TaAl2W6Ti3 (Imm2)

This crystal was modelled from TaW2Mo (Imm2) by replacing Mo by Ti, then replacing 66.7% of the Ta by Al in an ordered pattern.

We optimised the atoms and lattice with plane-wave r2SCAN, keeping the symmetry. For comparison we relaxed it with PBEsol and the machine-learned potential MACE-MPA-0.

Computing times, on virtual CPUs of a shared AMD EPYC server
Method | k-points | One run
r2SCAN | 7×7×7 | 3.2 min on 1 CPU
PBEsol | 7×7×7 | 2.2 min on 1 CPU
MACE-MPA-0 | n/a | under 1 s on 1 CPU
One run is the wall time to compute the 12-atom cell from scratch, at fixed geometry with those k-points, plus any analysis of its bands, orbitals and charges, which differs between methods.

The density of states is a broadened average over interpolated bands, and can be 20% or more from the value at the Fermi level itself.

The crystal is orthorhombic (Imm2). Its primitive cell in extended XYZ format, in Å:
12
Lattice="0 4.4536 0 4.9234 2.2268 4.3821 4.9234 2.2268 -4.3821" pbc="T T T"
Ti 4.962 4.454 2.298
Ti 6.526 6.68 -2.084
Ti 3.282 2.227 -2.286
Al 0.168 4.454 -0.053
Al 6.397 4.454 -0.053
Ta 3.282 4.454 -0.036
W 8.206 6.68 -0.007
W 4.835 2.227 0.086
W 1.729 2.227 0.086
W 3.282 2.227 2.279
W 4.904 4.454 -2.354
W 6.584 6.68 2.028

Property | r2SCAN | PBEsol | MACE-MPA-0
Formation energy (eV/atom) | −0.061 | −0.052 | −0.075
Volume per atom (Å³) | 16.01 | 15.71 | 16.02
Bulk modulus (GPa) | n/a | 202 | 198
Density of states within 0.4 eV of E_F (states/eV per atom) | 0.75 | 0.81 | n/a
Shear modulus (GPa) | n/a | 75 | 78
Debye temperature from elasticity (K) | n/a | 321 | 326

It has no band gap in r2SCAN, and the states at the Fermi level are mainly W d and Ti d.

At 0 K, r2SCAN finds no imaginary vibration at the zone centre. Its r2SCAN energy of mixing from TaW2Ti and AlW2Ti in the Imm2 structure is +17 meV/atom.